Tetragonal Mg4ZnO5 from first principles

The starting structure is that of MgO (Fm-3m), with 1/5 of the Mg replaced by Zn in one ordered arrangement.

How was it computed?
We optimised the atoms and lattice with plane-wave PBEsol in VASP, keeping the symmetry. For comparison we relaxed it with the machine-learned potential MACE-MPA-0+D3(BJ).

Computing times, on virtual CPUs of a shared server
Method | k-points | One run
PBEsol (VASP) | 9×9×9 | 2.1 min on 1 CPU
MACE-MPA-0+D3(BJ) | n/a | under 1 s on 1 CPU
One run is the wall time to compute the 10-atom cell from scratch, at fixed geometry with those k-points, plus any analysis of its bands, orbitals and charges, which differs between methods.

Where are the atoms?
The crystal is tetragonal (I4/mmm). Its primitive cell in POSCAR format:
Mg4ZnO5
1.0
0 -2.9881 0
-2.9881 0 0
1.4941 -1.4941 -10.5525
O Mg Zn
5 4 1
Direct
0.7001 0.2999 0.5998
0.2999 0.7001 0.4002
0.8989 0.1011 0.2023
0.5 0.5 0
0.1011 0.8989 0.7977
0.5998 0.4002 0.8004
0.2004 0.7996 0.5992
0.7996 0.2004 0.4008
0.4002 0.5998 0.1996
0 0 0

Mg has 6 O at 2.09 to 2.12 Å; Zn has 6 O at 2.11 to 2.13 Å.

What does the calculation predict?
Property | Method and value
Band gap (eV) | PBEsol gives 2.68
Formation energy (eV/atom) | PBEsol gives −2.539, MACE-MPA-0+D3(BJ) gives −2.675
Volume per atom (Å³) | PBEsol gives 9.42, MACE-MPA-0+D3(BJ) gives 9.47
Mean static permittivity | PBEsol gives 12.1
Bulk modulus (GPa) | PBEsol gives 166, MACE-MPA-0+D3(BJ) gives 163
Harmonic-mean electron mass (m_e) | PBEsol gives 0.344
Harmonic-mean hole mass (m_e) | PBEsol gives 0.83
Mean electronic permittivity | PBEsol gives 3.56

In PBEsol the gap is indirect; the valence edge is mainly O p and Zn d; the conduction edge is mainly Zn s and O s.

What is known of its stability?
At 0 K, PBEsol finds no imaginary vibration at the zone centre.